Relaxed structures: Y3CoGaS7

In Y3CoGaS7, the spins of the Co atoms were started parallel, alternating in sign from one plane of Co to the next, or absent. The atoms, the lattice and the sizes of the moments relaxed in each state.

Y3CoGaS7 (P63), spins ferromagnetic, relaxed in r2SCAN (VASP):
{"group": "P6_3", "cell": {"a": 9.603, "c": 6.153}, "sites": [["Co", "2a", 0, 0, 0.3196], ["Ga", "2b", "1/3", "2/3", 0.4311], ["S", "2b", "1/3", "2/3", 0.796], ["S", "6c", 0.0889, 0.5684, 0.273], ["S", "6c", 0.1029, 0.2362, 0.5957], ["Y", "6c", 0.1549, 0.3771, 0.0038]]}

Y3CoGaS7 (P63), spins ferromagnetic, relaxed in PBEsol (VASP) (doubtful):
{"group": "P6_3", "cell": {"a": 9.377, "c": 6.069}, "sites": [["Co", "2a", 0, 0, 0.3408], ["Ga", "2b", "1/3", "2/3", 0.4269], ["S", "2b", "1/3", "2/3", 0.7942], ["S", "6c", 0.0815, 0.5606, 0.273], ["S", "6c", 0.098, 0.2231, 0.5939], ["Y", "6c", 0.1602, 0.3739, 0.0006]]}

Y3CoGaS7 (started in P63), spins alternating (0001) planes, relaxed in r2SCAN (VASP):
{"group": "P3", "cell": {"a": 9.532, "c": 6.158}, "sites": [["Co", "1b", "1/3", "2/3", 0.1672], ["Co", "1b", "1/3", "2/3", 0.6565], ["Ga", "1a", 0, 0, 0.5752], ["Ga", "1c", "2/3", "1/3", 0.0682], ["S", "1a", 0, 0, 0.2106], ["S", "1c", "2/3", "1/3", 0.7048], ["S", "3d", 0.1117, 0.5689, 0.8893], ["S", "3d", 0.2017, 0.4376, 0.4191], ["S", "3d", 0.2461, 0.145, 0.7322], ["S", "3d", 0.4203, 0.1854, 0.2244], ["Y", "3d", 0.1159, 0.2924, 0.0005], ["Y", "3d", 0.4872, 0.4449, 0.4976]]}

Y3CoGaS7 (started in P63), spins alternating (0001) planes, relaxed in PBEsol (VASP):
{"group": "P3", "cell": {"a": 9.382, "c": 6.072}, "sites": [["Co", "1c", "2/3", "1/3", 0.1626], ["Co", "1c", "2/3", "1/3", 0.6564], ["Ga", "1a", 0, 0, 0.5751], ["Ga", "1b", "1/3", "2/3", 0.0714], ["S", "1a", 0, 0, 0.2073], ["S", "1b", "1/3", "2/3", 0.7043], ["S", "3d", 0.1064, 0.2515, 0.7294], ["S", "3d", 0.1864, 0.7716, 0.225], ["S", "3d", 0.441, 0.2356, 0.414], ["S", "3d", 0.5437, 0.1123, 0.8982], ["Y", "3d", 0.041, 0.492, 0.4982], ["Y", "3d", 0.2931, 0.1723, 0.9999]]}

Y3CoGaS7 (P63), no spin, relaxed in r2SCAN (VASP):
{"group": "P6_3", "cell": {"a": 9.542, "c": 6.11}, "sites": [["Co", "2a", 0, 0, 0.3402], ["Ga", "2b", "1/3", "2/3", 0.427], ["S", "2b", "1/3", "2/3", 0.7927], ["S", "6c", 0.087, 0.5677, 0.2716], ["S", "6c", 0.096, 0.2224, 0.5963], ["Y", "6c", 0.1547, 0.3745, 0.0003]]}

Y3CoGaS7 (P63), no spin, relaxed in PBEsol (VASP):
{"group": "P6_3", "cell": {"a": 9.382, "c": 6.052}, "sites": [["Co", "2a", 0, 0, 0.34], ["Ga", "2b", "1/3", "2/3", 0.4271], ["S", "2b", "1/3", "2/3", 0.7951], ["S", "6c", 0.0817, 0.5616, 0.2733], ["S", "6c", 0.097, 0.2221, 0.5932], ["Y", "6c", 0.1592, 0.3737, 0.0009]]}
